Crystal record: Lu2V17C3 (R-3m)

The starting structure is that of Lu2Fe17C3 (R-3m), with Fe replaced by V.

VASP relaxed the atoms and the lattice in PBE, with PBE PAW potentials (C, V_pv, Lu_3), a 520 eV cutoff, Gaussian smearing of 0.1 eV and 4×4×4 k-points along the computed cell's own vectors. The spins are collinear and spin–orbit coupling is left out, so no moment has an orbital part. An atom's moment is the part within a sphere round it, so the atoms' moments needn't add up to the cell's.

Computing times, on virtual CPUs of a shared Intel Xeon server
Method | k-points | Work | Runs | Total CPU time
PBE (VASP) | 4×4×4 | 1 cell of 22 atoms, relaxed | 3 | 2 h
A total includes any relaxation, mostly from another method's geometry, and further runs for band edges, spin states, other properties or references, whose cells and meshes can differ.

The PBE formation energy is against the pure elements, each relaxed by the same method, and has no fitted corrections. In a test on known compounds, such values lay typically 0.05 eV per atom from measured enthalpies, and over 0.18 in one case of ten. It doesn't show whether the crystal is stable against other compounds.

The crystal is trigonal (R-3m). Its 22-atom cell in JSON:
{"lattice_angstrom": [[4.4693, 2.5803, 4.4745], [-4.4693, 2.5803, 4.4745], [0.0, -5.1607, 4.4745]], "species": ["C", "C", "C", "V", "V", "V", "V", "V", "V", "V", "V", "V", "V", "V", "V", "V", "V", "V", "V", "V", "Lu", "Lu"], "fractional": [[0.5, 0.0, 0.5], [0.0, 0.5, 0.5], [0.5, 0.5, 0.0], [0.0984, 0.0984, 0.0984], [0.9016, 0.9016, 0.9016], [0.2785, 0.0, 0.7215], [0.0, 0.7215, 0.2785], [0.7215, 0.2785, 0.0], [0.7215, 0.0, 0.2785], [0.0, 0.2785, 0.7215], [0.2785, 0.7215, 0.0], [0.6526, 0.6526, 0.1417], [0.6526, 0.1417, 0.6526], [0.1417, 0.6526, 0.6526], [0.8583, 0.3474, 0.3474], [0.3474, 0.8583, 0.3474], [0.3474, 0.3474, 0.8583], [0.0, 0.5, 0.0], [0.5, 0.0, 0.0], [0.0, 0.0, 0.5], [0.3367, 0.3367, 0.3367], [0.6633, 0.6633, 0.6633]]}

Spin moments in μB, in the same order of atoms:
PBE: 0.00 0.00 0.00 0.00 0.00 0.00 0.00 0.00 0.00 0.00 0.00 0.00 0.00 0.00 0.00 0.00 0.00 0.00 0.00 0.00 0.00 0.00

Net spin moment of the 22-atom cell: PBE gives 0.00 μB
Formation energy: PBE gives −0.105 eV/atom
Volume: PBE gives 14.07 Å³ per atom

In PBE the state given has no atom with a moment of 0.1 μB or more, and no gap or one of under 0.1 eV. Its spins started with sizes of 2.5 μB on V. The crystal was relaxed from a start with parallel spins. No antiparallel start was tried, and one might keep its moments. The relaxation kept the symmetry of the atoms and their starting spins. Any distortions of under 0.02 Å were then averaged out.